Relaxed structures: AgZn2GaO4

Films of AgZn2GaO4 with (100) faces were cut to different thicknesses. Each has the bulk's composition, and bare surfaces. Indices refer to the conventional cell of the ordered crystal (I-42m). The in-plane lattice was held at the bulk's, and all atoms relaxed.

The (100) surface of AgZn2GaO4 (I-42m), 4.8 Å film, relaxed in HSE06:
16
Lattice="4.8357 0 0 0 8.6959 0 0 0 17.4283" pbc="T T F"
O 3.369 1.335 6.611
O 1.467 7.361 6.611
Ag 2.418 4.348 7.21
Ga 2.418 0 7.331
Zn 4.628 1.817 7.842
Zn 0.207 6.879 7.842
O 1.347 1.027 8.609
O 3.489 7.669 8.609
O 3.765 3.321 8.82
O 1.071 5.375 8.82
Zn 2.21 2.531 9.587
Zn 2.625 6.165 9.587
Ga 0 4.348 10.097
Ag 0 0 10.219
O 0.951 3.013 10.818
O 3.885 5.683 10.818

The (100) surface of AgZn2GaO4 (I-42m), 4.8 Å film, relaxed in PBEsol:
16
Lattice="4.8012 0 0 0 8.6882 0 0 0 17.4283" pbc="T T F"
O 3.393 1.307 6.573
O 1.408 7.381 6.573
Ga 2.401 0 7.306
Ag 2.401 4.344 7.389
Zn 4.622 1.785 7.828
Zn 0.179 6.903 7.828
O 1.394 1.064 8.606
O 3.407 7.624 8.606
O 3.795 3.28 8.823
O 1.007 5.408 8.823
Zn 2.222 2.559 9.601
Zn 2.58 6.129 9.601
Ag 0 0 10.04
Ga 0 4.344 10.123
O 0.992 3.037 10.855
O 3.809 5.651 10.855

The (100) surface of AgZn2GaO4 (I-42m), 4.8 Å film, relaxed in r2SCAN:
16
Lattice="4.8401 0 0 0 8.5889 0 0 0 17.4283" pbc="T T F"
O 3.364 1.355 6.6
O 1.476 7.234 6.6
Ag 2.42 4.294 7.241
Ga 2.42 0 7.309
Zn 4.631 1.79 7.845
Zn 0.209 6.799 7.845
O 1.354 1.017 8.585
O 3.486 7.572 8.585
O 3.774 3.278 8.843
O 1.066 5.311 8.843
Zn 2.211 2.505 9.584
Zn 2.629 6.084 9.584
Ga 0 4.294 10.12
Ag 0 0 10.187
O 0.944 2.939 10.828
O 3.896 5.65 10.828

The (100) surface of AgZn2GaO4 (I-42m), 7.2 Å film, relaxed in HSE06:
24
Lattice="4.8357 0 0 0 8.6959 0 0 0 19.8289" pbc="T T F"
O 3.485 1.219 6.531
O 1.351 7.477 6.531
Ga 2.418 0 7.279
Ag 2.418 4.348 7.423
Zn 4.683 1.819 7.744
Zn 0.153 6.877 7.744
O 1.448 1.183 8.525
O 3.387 7.513 8.525
O 3.793 3.237 8.871
O 1.042 5.459 8.871
Ag 0 0 9.914
Zn 2.418 2.177 9.914
Ga 0 4.348 9.914
Zn 2.418 6.519 9.914
O 1.042 3.237 10.958
O 3.793 5.459 10.958
O 3.387 1.183 11.304
O 1.448 7.513 11.304
Zn 0.153 1.819 12.085
Zn 4.683 6.877 12.085
Ag 2.418 4.348 12.406
Ga 2.418 0 12.549
O 1.351 1.219 13.298
O 3.485 7.477 13.298

The (100) surface of AgZn2GaO4 (I-42m), 7.2 Å film, relaxed in PBEsol:
24
Lattice="4.8012 0 0 0 8.6882 0 0 0 19.8289" pbc="T T F"
O 3.469 1.223 6.506
O 1.332 7.465 6.506
Ga 2.401 0 7.264
Ag 2.401 4.344 7.567
Zn 4.648 1.771 7.759
Zn 0.153 6.917 7.759
O 1.448 1.169 8.532
O 3.353 7.52 8.532
O 3.779 3.198 8.876
O 1.023 5.49 8.876
Ag 0 0 9.914
Zn 2.401 2.159 9.914
Ga 0 4.344 9.914
Zn 2.401 6.529 9.914
O 1.023 3.198 10.953
O 3.779 5.49 10.953
O 3.353 1.169 11.297
O 1.448 7.52 11.297
Zn 0.153 1.771 12.07
Zn 4.648 6.917 12.07
Ag 2.401 4.344 12.262
Ga 2.401 0 12.565
O 1.332 1.223 13.323
O 3.469 7.465 13.323

The (100) surface of AgZn2GaO4 (I-42m), 7.2 Å film, relaxed in r2SCAN:
24
Lattice="4.8401 0 0 0 8.5889 0 0 0 19.8289" pbc="T T F"
O 3.49 1.221 6.516
O 1.35 7.368 6.516
Ga 2.42 0 7.267
Ag 2.42 4.294 7.451
Zn 4.693 1.78 7.744
Zn 0.147 6.809 7.744
O 1.459 1.169 8.517
O 3.381 7.419 8.517
O 3.8 3.179 8.876
O 1.041 5.41 8.876
Ag 0 0 9.914
Zn 2.42 2.15 9.914
Ga 0 4.294 9.914
Zn 2.42 6.439 9.914
O 1.041 3.179 10.953
O 3.8 5.41 10.953
O 3.381 1.169 11.312
O 1.459 7.419 11.312
Zn 0.147 1.78 12.085
Zn 4.693 6.809 12.085
Ag 2.42 4.294 12.378
Ga 2.42 0 12.562
O 1.35 1.221 13.313
O 3.49 7.368 13.313

The (100) surface of AgZn2GaO4 (I-42m), 9.6 Å film, relaxed in HSE06:
32
Lattice="4.8357 0 0 0 8.6959 0 0 0 22.2295" pbc="T T F"
O 3.472 1.24 6.531
O 1.363 7.456 6.531
Ga 2.418 0 7.266
Ag 2.418 4.348 7.368
Zn 4.671 1.81 7.762
Zn 0.165 6.886 7.762
O 1.438 1.158 8.519
O 3.398 7.538 8.519
O 3.765 3.251 8.864
O 1.07 5.444 8.864
Zn 2.401 2.172 9.89
Ga 0 4.348 9.898
Zn 2.434 6.524 9.89
Ag 0 0 9.968
O 0.982 3.152 10.912
O 3.853 5.544 10.912
O 3.4 1.196 11.317
O 1.436 7.5 11.317
Ga 2.418 0 12.331
Zn 4.819 2.176 12.339
Ag 2.418 4.348 12.262
Zn 0.017 6.52 12.339
O 1.348 1.097 13.365
O 3.488 7.599 13.365
O 3.856 3.19 13.711
O 0.98 5.506 13.711
Zn 2.253 2.538 14.467
Zn 2.583 6.158 14.467
Ag 0 0 14.861
Ga 0 4.348 14.963
O 1.054 3.108 15.699
O 3.781 5.588 15.699

The (100) surface of AgZn2GaO4 (I-42m), 9.6 Å film, relaxed in PBEsol:
32
Lattice="4.8012 0 0 0 8.6882 0 0 0 22.2295" pbc="T T F"
O 3.475 1.226 6.514
O 1.326 7.462 6.514
Ga 2.401 0 7.262
Ag 2.401 4.344 7.532
Zn 4.646 1.764 7.781
Zn 0.155 6.924 7.781
O 1.459 1.165 8.533
O 3.343 7.523 8.533
O 3.767 3.21 8.873
O 1.035 5.478 8.873
Ag 0 0 9.916
Zn 2.407 2.163 9.91
Ga 0 4.344 9.913
Zn 2.394 6.525 9.91
O 1.015 3.162 10.924
O 3.786 5.526 10.924
O 3.416 1.182 11.305
O 1.385 7.506 11.305
Ga 2.401 0 12.317
Zn 0.006 2.181 12.32
Ag 2.401 4.344 12.313
Zn 4.795 6.507 12.32
O 1.366 1.134 13.356
O 3.435 7.554 13.356
O 3.859 3.179 13.696
O 0.942 5.509 13.696
Zn 2.246 2.58 14.448
Zn 2.556 6.108 14.448
Ag 0 0 14.698
Ga 0 4.344 14.968
O 1.075 3.118 15.716
O 3.726 5.57 15.716

The (100) surface of AgZn2GaO4 (I-42m), 9.6 Å film, relaxed in r2SCAN:
32
Lattice="4.8401 0 0 0 8.5889 0 0 0 22.2295" pbc="T T F"
O 3.484 1.238 6.517
O 1.357 7.351 6.517
Ga 2.42 0 7.253
Ag 2.42 4.294 7.391
Zn 4.681 1.775 7.764
Zn 0.159 6.814 7.764
O 1.454 1.154 8.507
O 3.386 7.435 8.507
O 3.774 3.199 8.868
O 1.066 5.39 8.868
Ag 0 0 9.945
Zn 2.411 2.147 9.892
Ga 0 4.294 9.902
Zn 2.429 6.442 9.892
O 0.992 3.107 10.916
O 3.848 5.482 10.916
O 3.412 1.187 11.313
O 1.428 7.401 11.313
Ga 2.42 0 12.327
Zn 4.831 2.147 12.337
Ag 2.42 4.294 12.285
Zn 0.009 6.442 12.337
O 1.354 1.095 13.362
O 3.486 7.493 13.362
O 3.874 3.14 13.722
O 0.966 5.449 13.722
Zn 2.261 2.52 14.466
Zn 2.579 6.069 14.466
Ag 0 0 14.838
Ga 0 4.294 14.976
O 1.064 3.056 15.712
O 3.777 5.533 15.712

The (100) surface of AgZn2GaO4 (I-42m), 12.0 Å film, relaxed in HSE06:
40
Lattice="4.8357 0 0 0 8.6959 0 0 0 24.6301" pbc="T T F"
O 3.484 1.227 6.519
O 1.351 7.469 6.519
Ga 2.418 0 7.258
Ag 2.418 4.348 7.366
Zn 4.677 1.81 7.749
Zn 0.158 6.886 7.749
O 1.45 1.171 8.51
O 3.385 7.525 8.51
O 3.769 3.247 8.852
O 1.066 5.449 8.852
Ag 0 0 9.92
Zn 2.411 2.177 9.893
Ga 0 4.348 9.883
Zn 2.425 6.518 9.893
O 0.993 3.169 10.903
O 3.842 5.527 10.903
O 3.428 1.181 11.306
O 1.408 7.515 11.306
Ga 2.418 0 12.315
Zn 0 2.184 12.315
Ag 2.418 4.348 12.315
Zn 0 6.512 12.315
O 1.408 1.181 13.324
O 3.428 7.515 13.324
O 3.842 3.169 13.727
O 0.993 5.527 13.727
Ag 0 0 14.71
Zn 2.425 2.177 14.737
Ga 0 4.348 14.747
Zn 2.411 6.518 14.737
O 1.066 3.247 15.778
O 3.769 5.449 15.778
O 3.385 1.171 16.12
O 1.45 7.525 16.12
Zn 0.158 1.81 16.881
Zn 4.677 6.886 16.881
Ag 2.418 4.348 17.265
Ga 2.418 0 17.372
O 1.351 1.227 18.111
O 3.484 7.469 18.111

The (100) surface of AgZn2GaO4 (I-42m), 12.0 Å film, relaxed in PBEsol:
40
Lattice="4.8012 0 0 0 8.6882 0 0 0 24.6301" pbc="T T F"
O 3.482 1.218 6.515
O 1.319 7.471 6.515
Ga 2.401 0 7.266
Ag 2.401 4.344 7.527
Zn 4.648 1.765 7.783
Zn 0.153 6.923 7.783
O 1.465 1.174 8.535
O 3.336 7.514 8.535
O 3.763 3.21 8.871
O 1.038 5.478 8.871
Ag 0 0 9.895
Zn 2.408 2.169 9.92
Ga 0 4.344 9.906
Zn 2.393 6.519 9.92
O 1.006 3.163 10.923
O 3.795 5.525 10.923
O 3.426 1.171 11.302
O 1.375 7.517 11.302
Ga 2.401 0 12.315
Zn 0 2.183 12.315
Ag 2.401 4.344 12.315
Zn 0 6.505 12.315
O 1.375 1.171 13.328
O 3.426 7.517 13.328
O 3.795 3.163 13.707
O 1.006 5.525 13.707
Ag 0 0 14.735
Zn 2.393 2.169 14.71
Ga 0 4.344 14.724
Zn 2.408 6.519 14.71
O 1.038 3.21 15.759
O 3.763 5.478 15.759
O 3.336 1.174 16.095
O 1.465 7.514 16.095
Zn 0.153 1.765 16.847
Zn 4.648 6.923 16.847
Ag 2.401 4.344 17.103
Ga 2.401 0 17.364
O 1.319 1.218 18.115
O 3.482 7.471 18.115

The (100) surface of AgZn2GaO4 (I-42m), 12.0 Å film, relaxed in r2SCAN:
40
Lattice="4.8401 0 0 0 8.5889 0 0 0 24.6301" pbc="T T F"
O 3.495 1.225 6.505
O 1.345 7.364 6.505
Ga 2.42 0 7.245
Ag 2.42 4.294 7.39
Zn 4.687 1.775 7.751
Zn 0.153 6.814 7.751
O 1.467 1.167 8.497
O 3.373 7.421 8.497
O 3.777 3.194 8.856
O 1.063 5.395 8.856
Ag 0 0 9.897
Zn 2.42 2.151 9.896
Ga 0 4.294 9.887
Zn 2.421 6.438 9.896
O 0.998 3.117 10.905
O 3.842 5.472 10.905
O 3.437 1.168 11.302
O 1.403 7.421 11.302
Ga 2.42 0 12.315
Zn 0 2.154 12.315
Ag 2.42 4.294 12.315
Zn 0 6.435 12.315
O 1.403 1.168 13.329
O 3.437 7.421 13.329
O 3.842 3.117 13.725
O 0.998 5.472 13.725
Ag 0 0 14.733
Zn 2.421 2.151 14.734
Ga 0 4.294 14.743
Zn 2.42 6.438 14.734
O 1.063 3.194 15.774
O 3.777 5.395 15.774
O 3.373 1.167 16.133
O 1.467 7.421 16.133
Zn 0.153 1.775 16.879
Zn 4.687 6.814 16.879
Ag 2.42 4.294 17.24
Ga 2.42 0 17.385
O 1.345 1.225 18.125
O 3.495 7.364 18.125
